Relaxed structures: Ga2BC2

In Ga2BC2, every Ga atom was replaced by Li, Ge or Tl. Each began in the structure of Ga2BC2, and the atoms and the lattice relaxed within its symmetry.

Ge2BC2 (I4/mmm), unstable to distortion according to a learned potential, relaxed in PBEsol:
{"group": "I4/mmm", "cell": {"a": 3.497, "c": 9.743}, "sites": [["B", "2a", 0, 0, 0], ["C", "4e", 0, 0, 0.1467], ["Ge", "4e", 0, 0, 0.3519]]}

Li2BC2 (I4/mmm), held on the lattice of Ga2BC2, relaxed in PBEsol:
{"group": "I4/mmm", "cell": {"a": 3.264, "c": 10.135}, "sites": [["B", "2a", 0, 0, 0], ["C", "4e", 0, 0, 0.1395], ["Li", "4e", 0, 0, 0.3386]]}
